Relaxed structures: CuGeAsTe

One point defect at a time was put into CuGeAsTe: Ge vacancy; As interstitial. The perfect cell has 28 atoms. Its lattice was held, and the atoms relaxed.

A neutral Ge vacancy in CuGeAsTe (R3m), 28-atom cell, relaxed in r2SCAN:
{"group": "R3", "cell": {"a": 10.879, "c": 20.117}, "sites": [["As", "3a", 0, 0, 0.4037], ["As", "9b", 0.0406, 0.2348, 0.0692], ["As", "9b", 0.1467, 0.7127, 0.4097], ["Cu", "3a", 0, 0, 0.2864], ["Cu", "9b", 0.0437, 0.2277, 0.9513], ["Cu", "9b", 0.1409, 0.7146, 0.2919], ["Ge", "9b", 0.0542, 0.2405, 0.4484], ["Ge", "9b", 0.133, 0.7066, 0.7814], ["Te", "3a", 0, 0, 0.8983], ["Te", "9b", 0.0471, 0.2365, 0.5806], ["Te", "9b", 0.1424, 0.7157, 0.9134]]}

A neutral Ge vacancy in CuGeAsTe (R3m), 28-atom cell, relaxed in PBEsol:
{"group": "R3", "cell": {"a": 10.838, "c": 19.974}, "sites": [["As", "3a", 0, 0, 0.5969], ["As", "9b", 0.0452, 0.8175, 0.2563], ["As", "9b", 0.1404, 0.4325, 0.5983], ["Cu", "3a", 0, 0, 0.7143], ["Cu", "9b", 0.0473, 0.808, 0.3746], ["Cu", "9b", 0.1521, 0.4427, 0.7164], ["Ge", "9b", 0.0411, 0.8, 0.8848], ["Ge", "9b", 0.1458, 0.4255, 0.2183], ["Te", "3a", 0, 0, 0.1078], ["Te", "9b", 0.0496, 0.8085, 0.7515], ["Te", "9b", 0.1431, 0.4296, 0.0848]]}

A neutral As interstitial in CuGeAsTe (R3m), 28-atom cell, relaxed in r2SCAN:
29
Lattice="-2.056 5.9352 -6.7055 6.168 -1.187 -6.7055 -4.112 -4.7482 -6.7055" pbc="T T T"
As 0.016 -2.08 -15.852
As -2.193 1.297 -15.768
As 2.077 1.37 -15.669
Cu -0.079 -2.285 -13.484
Cu -1.959 1.232 -13.426
Cu 2.293 1.305 -13.143
Te 1.945 -3.511 -12.645
Te 0.111 0.075 -12.645
Te -4.058 0.19 -12.584
Te 2.024 3.741 -12.621
As 4.136 1.285 -11.343
Ge 4.082 -0.988 -10.466
Ge -2.14 -3.529 -10.133
Ge 1.909 -3.561 -10.014
Ge -0.029 -0.005 -10.021
Ge 2.053 3.759 -9.976
Ge -4.074 0.225 -9.95
Ge -1.899 3.562 -9.865
As 1.954 -1.252 -9.092
As -2.107 -1.216 -9.106
As 0.129 2.403 -8.932
Te -2.026 0.924 -7.094
Cu 1.973 -1.167 -6.761
Cu -4.089 -4.695 -6.739
Cu -0.186 2.496 -6.384
Te 1.984 1.217 -6.032
Te 0.035 -2.386 -5.776
Cu -2.079 -1.138 -5.683
As 0.028 -0.017 -2.372

A neutral As interstitial in CuGeAsTe (R3m), 28-atom cell, relaxed in PBEsol:
29
Lattice="-2.0482 5.9126 -6.658 6.1446 -1.1825 -6.658 -4.0964 -4.7301 -6.658" pbc="T T T"
As 0.013 -2.11 -15.713
As -2.177 1.287 -15.637
As 2.047 1.37 -15.533
Cu -0.092 -2.279 -13.361
Cu -1.945 1.227 -13.311
Cu 2.239 1.306 -13.037
Te 1.932 -3.495 -12.579
Te 0.102 0.065 -12.542
Te -4.043 0.201 -12.486
Te 2.024 3.732 -12.539
As 4.117 1.309 -11.283
Ge 4.075 -1.016 -10.48
Ge -2.133 -3.529 -10.041
Ge 1.907 -3.548 -9.944
Ge -0.034 -0.015 -9.902
Ge 2.055 3.733 -9.894
Ge -4.056 0.204 -9.834
Ge -1.9 3.542 -9.778
As 1.984 -1.239 -9.04
As -2.098 -1.253 -8.945
As 0.138 2.394 -8.841
Te -2.023 1.006 -7.103
Cu -4.072 -4.675 -6.69
Cu 1.978 -1.156 -6.718
Cu -0.165 2.508 -6.333
Te 1.967 1.213 -5.996
Te 0.048 -2.374 -5.751
Cu -2.062 -1.13 -5.823
As 0.007 -0.017 -2.362
